Relaxed structures: BeGeAs2

In BeGeAs2, one As atom in 14 (next to 1 Be and 3 Ge) was replaced by P, Se or Te. All runs used one cell of 28 atoms, in which the atoms and the lattice relaxed.

P substituting for As (next to 1 Be and 3 Ge) in BeGeAs2 (R3m), 1 in 14, relaxed in LDA (GPAW):
{"group": "R3", "cell": {"a": 10.006, "c": 18.409}, "sites": [["As", "3a", 0, 0, 0.7787], ["As", "9b", 0.047, 0.8098, 0.4447], ["As", "9b", 0.0493, 0.81, 0.9236], ["As", "9b", 0.1419, 0.4272, 0.2575], ["As", "9b", 0.1436, 0.4294, 0.7797], ["Be", "3a", 0, 0, 0.1406], ["Be", "9b", 0.0474, 0.8092, 0.8006], ["Be", "9b", 0.1424, 0.4287, 0.1346], ["Ge", "3a", 0, 0, 0.6501], ["Ge", "9b", 0.0461, 0.8138, 0.3156], ["Ge", "9b", 0.1445, 0.4289, 0.6507], ["P", "3a", 0, 0, 0.2595]]}

Se substituting for As (next to 1 Be and 3 Ge) in BeGeAs2 (R3m), 1 in 14, relaxed in LDA (GPAW):
{"group": "R3", "cell": {"a": 10.068, "c": 18.484}, "sites": [["As", "3a", 0, 0, 0.7789], ["As", "9b", 0.0468, 0.8104, 0.9232], ["As", "9b", 0.0474, 0.8106, 0.4465], ["As", "9b", 0.1416, 0.43, 0.257], ["As", "9b", 0.1434, 0.4287, 0.7794], ["Be", "3a", 0, 0, 0.1341], ["Be", "9b", 0.0475, 0.8096, 0.8004], ["Be", "9b", 0.142, 0.4273, 0.1344], ["Ge", "3a", 0, 0, 0.65], ["Ge", "9b", 0.05, 0.8012, 0.3179], ["Ge", "9b", 0.1433, 0.4296, 0.6502], ["Se", "3a", 0, 0, 0.2602]]}

Te substituting for As (next to 1 Be and 3 Ge) in BeGeAs2 (R3m), 1 in 14, relaxed in LDA (GPAW):
{"group": "R3", "cell": {"a": 10.099, "c": 18.649}, "sites": [["As", "3a", 0, 0, 0.2208], ["As", "9b", 0.0445, 0.2349, 0.4098], ["As", "9b", 0.0482, 0.2391, 0.8891], ["As", "9b", 0.1434, 0.7152, 0.2185], ["As", "9b", 0.1436, 0.7115, 0.7426], ["Be", "3a", 0, 0, 0.8748], ["Be", "9b", 0.0491, 0.2396, 0.5321], ["Be", "9b", 0.1434, 0.7145, 0.8649], ["Ge", "3a", 0, 0, 0.3498], ["Ge", "9b", 0.0453, 0.2378, 0.0172], ["Ge", "9b", 0.1278, 0.7189, 0.3463], ["Te", "3a", 0, 0, 0.7427]]}
